Ag4Zn5Al (P4/mmm)

The starting structure is a calculated one from the Alexandria database (agm006040080).

Method
The geometry is from r2SCAN (VASP, 450 eV cutoff) under symmetry constraints. Values from the machine-learned potential MACE-MPA-0 follow a separate relaxation.

Computing times, on virtual CPUs of a shared AMD EPYC server
Method | k-points | One run
r2SCAN (VASP) | 10×10×2 | not given
r2SCAN (GPAW) | 10×10×2 | 3.3 min on 8 CPUs
MS-B86bl (VASP) | 10×10×2 | not given
LAK (VASP) | 10×10×2 | not given
HSE06 (VASP) | 10×10×2 | not given
MACE-MPA-0 | n/a | under 1 s on 1 CPU
One run is the wall time to compute the 10-atom cell from scratch, at fixed geometry with those k-points, plus any analysis of its bands, orbitals and charges, which differs between methods. HSE06 (VASP) takes its exact exchange from every second k-point along each axis.

The density of states is a broadened average over interpolated bands, and can be 20% or more from the value at the Fermi level itself.

Structure
Tetragonal, P4/mmm (No. 123), with a = 2.888 Å, c = 18.628 Å
Al 1b (0, 0, 1/2)
Zn 1c (1/2, 1/2, 0), 2h (1/2, 1/2, 0.1987), 2h (1/2, 1/2, 0.4022)
Ag 2g (0, 0, 0.0992), 2g (0, 0, 0.2988)

Properties
Formation energy (eV/atom): r2SCAN gives −0.005, MACE-MPA-0 gives −0.031
Volume per atom (Å³): r2SCAN gives 15.54, MACE-MPA-0 gives 16.05
Bulk modulus (GPa): MACE-MPA-0 gives 76
Density of states at E_F (states/eV per atom): r2SCAN gives 0.25

It has no band gap in r2SCAN. It has none in HSE06 either. With 14×14×3 k-points in place of 10×10×2, r2SCAN gives a density of states at E_F of 0.28 states/eV per atom.

Stability
At 0 K, MACE-MPA-0 finds no imaginary vibration in a supercell of 40 atoms.